Crystal record: HfPtNiIn (F-43m)

HfPtNiIn was modelled from HfPtNiZn (F-43m) by replacing Zn by In.

Our DFT code relaxed the cell in r2SCAN, with our DFT code's soft PAW datasets, plane waves to 500 eV, Gaussian smearing of 0.1 eV. A copy was also relaxed with the hybrid HSE06 (our DFT code), PBEsol (our DFT code) and the machine-learned potential PET-OMat-S.

Computing times, on virtual CPUs of a shared AMD EPYC server
Method | k-points | One run
r2SCAN (our DFT code) | 11×11×11 | 40 s on 1 CPU
r2SCAN (VASP) | 11×11×11 | not given
PBEsol (our DFT code) | 11×11×11 | 27 s on 1 CPU
r2SCAN (our DFT code, second run) | 11×11×11 | 25 s on 1 CPU
HSE06 (our DFT code) | 9×9×9 | 42 s on 6 CPUs
PET-OMat-S | n/a | under 1 s on 1 CPU
One run is the wall time to compute the 4-atom cell from scratch, at fixed geometry with those k-points, plus any analysis of its bands, orbitals and charges, which differs between methods.

The properties listed below are for a state with no moment on Ni. HSE06 tends to make a metal's bands too wide and its moments too large, so a GGA is often nearer to measurement. The density of states is a broadened average over interpolated bands, and can be 20% or more from the value at the Fermi level itself.

data_HfPtNiIn
_symmetry_space_group_name_H-M 'F-43m'
_symmetry_Int_Tables_number 216
_cell_length_a 6.427
_cell_length_b 6.427
_cell_length_c 6.427
_cell_angle_alpha 90
_cell_angle_beta 90
_cell_angle_gamma 90
loop_
_atom_site_label
_atom_site_fract_x
_atom_site_fract_y
_atom_site_fract_z
Ni1 0.25 0.25 0.25
In1 0 0 0.5
Hf1 0 0 0
Pt1 0.25 0.25 0.75

Formation energy (eV/atom): r2SCAN gives −0.668, HSE06 gives −0.738, PBEsol gives −0.631, PET-OMat-S gives −0.620
Volume per atom (Å³): r2SCAN gives 16.59, HSE06 gives 16.62, PBEsol gives 16.34, PET-OMat-S gives 16.87
Bulk modulus (GPa): PBEsol gives 176, PET-OMat-S gives 161
Density of states at E_F (states/eV per atom): r2SCAN gives 0.59, HSE06 gives 0.47, PBEsol gives 0.63
Shear modulus (GPa): PBEsol gives 39, PET-OMat-S gives 33
Highest phonon at Γ (cm⁻¹): HSE06 gives 160, PBEsol gives 162, PET-OMat-S gives 156

It has no band gap in r2SCAN. It has none in HSE06 either.

At 0 K, PBEsol finds no imaginary vibration at the zone centre, though PET-OMat-S finds a vibration that is very soft or unstable.